Computed properties of Nb2Se5 (Fdd2)

Nb2Se5 was derived from V2O5 (Fdd2) by replacing V by Nb, then replacing O by Se.

Method
Our DFT code relaxed the cell in PBEsol, with our DFT code's soft PAW datasets, plane waves to 420 eV, Gaussian smearing of 0.02 eV. A copy was also relaxed with r2SCAN (our DFT code).

Computing times, on virtual CPUs of a shared Intel Xeon server
Method | k-points | One run
PBEsol (our DFT code) | 4×4×4 | 3.2 min on 1 CPU
r2SCAN (our DFT code) | 4×4×4 | 2.7 min on 2 CPUs
HSE06 (our DFT code) | 2×2×2 | 2.3 min on 2 CPUs
sX-LDA (VASP) | 2×2×2 | not given
One run is the wall time to compute the 14-atom cell from scratch, at fixed geometry with those k-points, plus any analysis of its bands, orbitals and charges, which differs between methods.

An atom moved by 2.3 Å as the cell relaxed, so its bonds may not be those that it was built with. The cell's proportions changed by 80% as it relaxed. A machine-learned potential finds that this structure, once disturbed, distorts and gains at least 36 meV per atom. A review of the runs doubts the band gap, volume per atom, harmonic-mean electron mass and highest phonon at Γ from r2SCAN (our DFT code), as this method may have relaxed the cell to another structure than the given one.

Structure
{"space_group": "Fdd2 (No. 43)", "abc_angstrom": [9.534, 20.696, 8.254], "angles": [90, 90, 90], "sites": [["Se", "8a", 0, 0, 0.792], ["Se", "16b", 0.3243, 0.0903, 0.1257], ["Se", "16b", 0.1031, 0.1953, 0.422], ["Nb", "16b", 0.0784, 0.0594, 0.0423]]}

Stability
At 0 K, PBEsol finds it unstable, with imaginary vibration at the zone centre (down to 26i cm⁻¹).

Properties
Property | Method and value
Band gap (eV) | PBEsol gives 0.00, r2SCAN gives 1.20
Formation energy (eV/atom) | PBEsol gives −0.411, r2SCAN gives −0.592
Volume per atom (Å³) | PBEsol gives 29.08, r2SCAN gives 35.62
Harmonic-mean electron mass (m_e) | r2SCAN gives 2.275
Highest TO phonon at Γ (cm⁻¹) | PBEsol gives 318, r2SCAN gives 371

It has no band gap in PBEsol. The machine-learned potential MACE-MPA-0+D3(BJ) has no result, as it relaxes the crystal to another structure.